Relaxed structures: Cr2B

A uniaxial stress strained Cr2B along [100]. Positive strain is tensile. The atoms and the rest of the lattice relaxed, so that the only stress is the imposed one.

Cr2B (Fddd), +1.5% uniaxial strain along [100], relaxed in r2SCAN:
{"group": "Fddd", "origin": 2, "cell": {"a": 4.252, "b": 7.264, "c": 14.472}, "sites": [["B", "16g", 0.125, 0.125, 0.4992], ["Cr", "16f", 0.125, 0.2897, 0.625], ["Cr", "16g", 0.125, 0.125, 0.0419]]}

Cr2B (Fddd), +1.5% uniaxial strain along [100], relaxed in PBEsol:
{"group": "Fddd", "origin": 2, "cell": {"a": 4.234, "b": 7.245, "c": 14.406}, "sites": [["B", "16g", 0.125, 0.125, 0.4993], ["Cr", "16f", 0.125, 0.2902, 0.625], ["Cr", "16g", 0.125, 0.125, 0.042]]}

Cr2B (Fddd), +1.5% uniaxial strain along [100], relaxed in HSE06:
{"group": "Fddd", "origin": 2, "cell": {"a": 4.217, "b": 7.214, "c": 14.389}, "sites": [["B", "16g", 0.125, 0.125, 0.4988], ["Cr", "16f", 0.125, 0.2886, 0.625], ["Cr", "16g", 0.125, 0.125, 0.0419]]}

Cr2B (Fddd), +3% uniaxial strain along [100], relaxed in r2SCAN:
{"group": "Fddd", "origin": 2, "cell": {"a": 4.315, "b": 7.237, "c": 14.438}, "sites": [["B", "16g", 0.125, 0.125, 0.251], ["Cr", "16f", 0.125, 0.2895, 0.125], ["Cr", "16g", 0.125, 0.125, 0.5418]]}

Cr2B (Fddd), +3% uniaxial strain along [100], relaxed in PBEsol:
{"group": "Fddd", "origin": 2, "cell": {"a": 4.297, "b": 7.219, "c": 14.369}, "sites": [["B", "16g", 0.125, 0.125, 0.4992], ["Cr", "16f", 0.125, 0.2901, 0.625], ["Cr", "16g", 0.125, 0.125, 0.0419]]}

Cr2B (Fddd), +3% uniaxial strain along [100], relaxed in HSE06:
{"group": "Fddd", "origin": 2, "cell": {"a": 4.28, "b": 7.175, "c": 14.369}, "sites": [["B", "16g", 0.125, 0.125, 0.2515], ["Cr", "16f", 0.125, 0.2876, 0.125], ["Cr", "16g", 0.125, 0.125, 0.5419]]}

Cr2B (Fddd), +4.5% uniaxial strain along [100], relaxed in r2SCAN:
{"group": "Fddd", "origin": 2, "cell": {"a": 4.378, "b": 7.212, "c": 14.405}, "sites": [["B", "16g", 0.125, 0.125, 0.4988], ["Cr", "16f", 0.125, 0.2892, 0.625], ["Cr", "16g", 0.125, 0.125, 0.0418]]}

Cr2B (Fddd), +4.5% uniaxial strain along [100], relaxed in PBEsol:
{"group": "Fddd", "origin": 2, "cell": {"a": 4.36, "b": 7.195, "c": 14.333}, "sites": [["B", "16g", 0.125, 0.125, 0.499], ["Cr", "16f", 0.125, 0.2901, 0.625], ["Cr", "16g", 0.125, 0.125, 0.0418]]}

Cr2B (Fddd), +4.5% uniaxial strain along [100], relaxed in HSE06:
{"group": "Fddd", "origin": 2, "cell": {"a": 4.342, "b": 7.142, "c": 14.345}, "sites": [["B", "16g", 0.125, 0.125, 0.2519], ["Cr", "16f", 0.125, 0.2866, 0.125], ["Cr", "16g", 0.125, 0.125, 0.5421]]}

Cr2B (Fddd), +4.5% uniaxial strain along [100], other dimensions held, relaxed in r2SCAN:
{"group": "Fddd", "origin": 2, "cell": {"a": 4.378, "b": 7.293, "c": 14.507}, "sites": [["B", "16g", 0.125, 0.125, 0.4988], ["Cr", "16f", 0.125, 0.2889, 0.625], ["Cr", "16g", 0.125, 0.125, 0.0416]]}

Cr2B (Fddd), +4.5% uniaxial strain along [100], other dimensions held, relaxed in PBEsol:
{"group": "Fddd", "origin": 2, "cell": {"a": 4.36, "b": 7.272, "c": 14.445}, "sites": [["B", "16g", 0.125, 0.125, 0.499], ["Cr", "16f", 0.125, 0.2897, 0.625], ["Cr", "16g", 0.125, 0.125, 0.0417]]}

Cr2B (Fddd), +4.5% uniaxial strain along [100], other dimensions held, relaxed in HSE06:
{"group": "Fddd", "origin": 2, "cell": {"a": 4.342, "b": 7.257, "c": 14.408}, "sites": [["B", "16g", 0.125, 0.125, 0.4982], ["Cr", "16f", 0.125, 0.2869, 0.625], ["Cr", "16g", 0.125, 0.125, 0.0417]]}
